Relaxed structures: CaMgAg4

In CaMgAg4, one Mg atom in 4 was replaced by Li, Cd or Au. All runs used one cell of 24 atoms, in which the atoms and the lattice relaxed.

CaMgAg4 (F-43m), relaxed in PBEsol (VASP):
{"group": "F-43m", "cell": {"a": 7.816}, "sites": [["Ag", "16e", 0.1246, 0.1246, 0.6246], ["Ca", "4a", 0, 0, 0], ["Mg", "4c", 0.25, 0.25, 0.25]]}

CaMgAg4 (F-43m), relaxed in MS-B86bl (VASP):
{"group": "F-43m", "cell": {"a": 7.918}, "sites": [["Ag", "16e", 0.1245, 0.1245, 0.6245], ["Ca", "4a", 0, 0, 0], ["Mg", "4c", 0.25, 0.25, 0.25]]}

Li substituting for Mg in CaMgAg4 (F-43m), 1 in 4, relaxed in r2SCAN (VASP):
{"group": "P-43m", "cell": {"a": 7.897}, "sites": [["Ag", "4e", 0.3748, 0.3748, 0.3748], ["Ag", "12i", 0.1261, 0.1261, 0.3758], ["Ca", "4e", 0.2478, 0.2478, 0.7522], ["Li", "1a", 0, 0, 0], ["Mg", "3c", 0, 0.5, 0.5]]}

Li substituting for Mg in CaMgAg4 (F-43m), 1 in 4, relaxed in PBEsol (VASP):
{"group": "P-43m", "cell": {"a": 7.813}, "sites": [["Ag", "4e", 0.3749, 0.3749, 0.3749], ["Ag", "12i", 0.1262, 0.1262, 0.3759], ["Ca", "4e", 0.2473, 0.2473, 0.7527], ["Li", "1a", 0, 0, 0], ["Mg", "3c", 0, 0.5, 0.5]]}

Li substituting for Mg in CaMgAg4 (F-43m), 1 in 4, relaxed in MS-B86bl (VASP):
{"group": "P-43m", "cell": {"a": 7.918}, "sites": [["Ag", "4e", 0.3749, 0.3749, 0.3749], ["Ag", "12i", 0.1264, 0.1264, 0.3762], ["Ca", "4e", 0.2462, 0.2462, 0.7538], ["Li", "1a", 0, 0, 0], ["Mg", "3c", 0, 0.5, 0.5]]}

Cd substituting for Mg in CaMgAg4 (F-43m), 1 in 4, relaxed in r2SCAN (VASP):
{"group": "P-43m", "cell": {"a": 7.894}, "sites": [["Ag", "4e", 0.375, 0.375, 0.375], ["Ag", "12i", 0.1267, 0.1267, 0.3766], ["Ca", "4e", 0.2462, 0.2462, 0.7538], ["Cd", "1a", 0, 0, 0], ["Mg", "3c", 0, 0.5, 0.5]]}

Cd substituting for Mg in CaMgAg4 (F-43m), 1 in 4, relaxed in PBEsol (VASP):
{"group": "P-43m", "cell": {"a": 7.809}, "sites": [["Ag", "4e", 0.375, 0.375, 0.375], ["Ag", "12i", 0.1265, 0.1265, 0.3763], ["Ca", "4e", 0.2457, 0.2457, 0.7543], ["Cd", "1a", 0, 0, 0], ["Mg", "3c", 0, 0.5, 0.5]]}

Cd substituting for Mg in CaMgAg4 (F-43m), 1 in 4, relaxed in MS-B86bl (VASP):
{"group": "P-43m", "cell": {"a": 7.913}, "sites": [["Ag", "4e", 0.375, 0.375, 0.375], ["Ag", "12i", 0.1266, 0.1266, 0.3765], ["Ca", "4e", 0.2456, 0.2456, 0.7544], ["Cd", "1a", 0, 0, 0], ["Mg", "3c", 0, 0.5, 0.5]]}

Au substituting for Mg in CaMgAg4 (F-43m), 1 in 4, relaxed in r2SCAN (VASP):
{"group": "P-43m", "cell": {"a": 7.876}, "sites": [["Ag", "4e", 0.3756, 0.3756, 0.3756], ["Ag", "12i", 0.1281, 0.1281, 0.379], ["Au", "1a", 0, 0, 0], ["Ca", "4e", 0.2374, 0.2374, 0.7626], ["Mg", "3c", 0, 0.5, 0.5]]}

Au substituting for Mg in CaMgAg4 (F-43m), 1 in 4, relaxed in PBEsol (VASP):
{"group": "P-43m", "cell": {"a": 7.789}, "sites": [["Ag", "4e", 0.3753, 0.3753, 0.3753], ["Ag", "12i", 0.1272, 0.1272, 0.3775], ["Au", "1a", 0, 0, 0], ["Ca", "4e", 0.2378, 0.2378, 0.7622], ["Mg", "3c", 0, 0.5, 0.5]]}

Au substituting for Mg in CaMgAg4 (F-43m), 1 in 4, relaxed in MS-B86bl (VASP):
{"group": "P-43m", "cell": {"a": 7.892}, "sites": [["Ag", "4e", 0.3755, 0.3755, 0.3755], ["Ag", "12i", 0.1278, 0.1278, 0.3784], ["Au", "1a", 0, 0, 0], ["Ca", "4e", 0.2366, 0.2366, 0.7634], ["Mg", "3c", 0, 0.5, 0.5]]}
